Crystal record: Hf2Nb4B5 (C2)

Hf2Nb4B5 was modelled from Hf2Nb4C5 (C2; itself made from Nb6C5 by substitution) by replacing C by B.

How was it computed?
The geometry is from PBE (VASP, 520 eV cutoff) under symmetry constraints. Values from the machine-learned potential PET-OMat-S follow a separate relaxation.

Computing times, on virtual CPUs of a shared server
Method | k-points | One run
PBE (VASP) | 7×7×6 | 2.6 min on 4 CPUs
PET-OMat-S | n/a | under 1 s on 1 CPU
One run is the wall time to compute the 11-atom cell from scratch, at fixed geometry with those k-points, plus any analysis of its bands, orbitals and charges, which differs between methods.

The density of states is a broadened average over interpolated bands, and can be 20% or more from the value at the Fermi level itself.

What does the calculation predict?
Formation energy (eV/atom): PBE gives −0.517, PET-OMat-S gives −0.521
Volume per atom (Å³): PBE gives 13.82, PET-OMat-S gives 13.91
Bulk modulus (GPa): PET-OMat-S gives 187
Density of states within 0.4 eV of E_F (states/eV per atom): PBE gives 0.37

It has no band gap in PBE, and the states at the Fermi level are mainly Nb d and Hf d.

What is known of its stability?
At 0 K, PET-OMat-S finds no imaginary vibration at the zone centre.

Where are the atoms?
data_Hf2Nb4B5
_symmetry_space_group_name_H-M 'C2'
_symmetry_Int_Tables_number 5
_cell_length_a 5.712
_cell_length_b 9.877
_cell_length_c 5.742
_cell_angle_alpha 90
_cell_angle_beta 110.24
_cell_angle_gamma 90
loop_
_atom_site_label
_atom_site_fract_x
_atom_site_fract_y
_atom_site_fract_z
B1 0 0.5072 0.5
B2 0 0.334 0
B3 0 0.6594 0
B4 0 0.1599 0.5
B5 0 0.8326 0.5
Nb1 0.2402 0.4993 0.2622
Nb2 0.2538 0.172 0.254
Hf1 0.2499 0.8321 0.2496